Relaxed structures: SiPd2

Shear strain was applied to SiPd2 between [100] and [001]. The strain is the decrease of the right angle between them, in hundredths of a radian. Only the atoms relaxed in the strained cells.

SiPd2 (I4/mmm), relaxed in r2SCAN (VASP):
{"group": "I4/mmm", "cell": {"a": 2.951, "c": 9.675}, "sites": [["Pd", "4e", 0, 0, 0.3571], ["Si", "2a", 0, 0, 0]]}

SiPd2 (I4/mmm), relaxed in SCAN+rVV10 (VASP):
{"group": "I4/mmm", "cell": {"a": 2.922, "c": 9.616}, "sites": [["Pd", "4e", 0, 0, 0.3571], ["Si", "2a", 0, 0, 0]]}

SiPd2 (I4/mmm), relaxed in WC (SIESTA):
{"group": "I4/mmm", "cell": {"a": 2.963, "c": 9.527}, "sites": [["Pd", "4e", 0, 0, 0.3547], ["Si", "2a", 0, 0, 0]]}

SiPd2 (I4/mmm), +1.12% shear strain between [100] and [001], relaxed in r2SCAN (VASP):
{"group": "C2/m", "cell": {"a": 10.085, "b": 2.951, "c": 2.951, "beta": 106.37}, "sites": [["Pd", "4i", 0.1429, 0.5, 0.6426], ["Si", "2a", 0, 0, 0]]}

SiPd2 (I4/mmm), +1.12% shear strain between [100] and [001], relaxed in PBEsol (Quantum ESPRESSO):
{"group": "C2/m", "cell": {"a": 9.975, "b": 2.943, "c": 2.943, "beta": 106.51}, "sites": [["Pd", "4i", 0.1441, 0.5, 0.6441], ["Si", "2a", 0, 0, 0]]}

SiPd2 (I4/mmm), +1.12% shear strain between [100] and [001], relaxed in SCAN+rVV10 (VASP):
{"group": "C2/m", "cell": {"a": 10.02, "b": 2.922, "c": 2.922, "beta": 106.31}, "sites": [["Pd", "4i", 0.1429, 0.5, 0.6438], ["Si", "2a", 0, 0, 0]]}

SiPd2 (I4/mmm), +1.12% shear strain between [100] and [001], relaxed in WC (SIESTA):
{"group": "C2/m", "cell": {"a": 9.943, "b": 2.963, "c": 2.963, "beta": 106.69}, "sites": [["Pd", "4i", 0.1453, 0.5, 0.6456], ["Si", "2a", 0, 0, 0]]}

SiPd2 (I4/mmm), +2.25% shear strain between [100] and [001], relaxed in r2SCAN (VASP) (doubtful):
{"group": "C2/m", "cell": {"a": 10.053, "b": 2.951, "c": 2.952, "beta": 105.78}, "sites": [["Pd", "4i", 0.1429, 0.5, 0.6421], ["Si", "2a", 0, 0, 0]]}

SiPd2 (I4/mmm), +2.25% shear strain between [100] and [001], relaxed in PBEsol (Quantum ESPRESSO):
{"group": "C2/m", "cell": {"a": 9.943, "b": 2.943, "c": 2.943, "beta": 105.92}, "sites": [["Pd", "4i", 0.1441, 0.5, 0.644], ["Si", "2a", 0, 0, 0]]}

SiPd2 (I4/mmm), +2.25% shear strain between [100] and [001], relaxed in SCAN+rVV10 (VASP):
{"group": "C2/m", "cell": {"a": 9.989, "b": 2.922, "c": 2.922, "beta": 105.72}, "sites": [["Pd", "4i", 0.143, 0.5, 0.6442], ["Si", "2a", 0, 0, 0]]}

SiPd2 (I4/mmm), +2.25% shear strain between [100] and [001], relaxed in WC (SIESTA):
{"group": "C2/m", "cell": {"a": 9.912, "b": 2.963, "c": 2.963, "beta": 106.1}, "sites": [["Pd", "4i", 0.1453, 0.5, 0.6459], ["Si", "2a", 0, 0, 0]]}

SiPd2 (I4/mmm), +3.38% shear strain between [100] and [001], relaxed in r2SCAN (VASP) (doubtful):
{"group": "C2/m", "cell": {"a": 10.022, "b": 2.951, "c": 2.952, "beta": 105.18}, "sites": [["Pd", "4i", 0.1429, 0.5, 0.6418], ["Si", "2a", 0, 0, 0]]}

SiPd2 (I4/mmm), +3.38% shear strain between [100] and [001], relaxed in PBEsol (Quantum ESPRESSO):
{"group": "C2/m", "cell": {"a": 9.912, "b": 2.943, "c": 2.943, "beta": 105.33}, "sites": [["Pd", "4i", 0.1441, 0.5, 0.6439], ["Si", "2a", 0, 0, 0]]}

SiPd2 (I4/mmm), +3.38% shear strain between [100] and [001], relaxed in SCAN+rVV10 (VASP):
{"group": "C2/m", "cell": {"a": 9.958, "b": 2.922, "c": 2.923, "beta": 105.12}, "sites": [["Pd", "4i", 0.143, 0.5, 0.6446], ["Si", "2a", 0, 0, 0]]}

SiPd2 (I4/mmm), +3.38% shear strain between [100] and [001], relaxed in WC (SIESTA):
{"group": "C2/m", "cell": {"a": 9.88, "b": 2.963, "c": 2.963, "beta": 105.51}, "sites": [["Pd", "4i", 0.1453, 0.5, 0.6461], ["Si", "2a", 0, 0, 0]]}
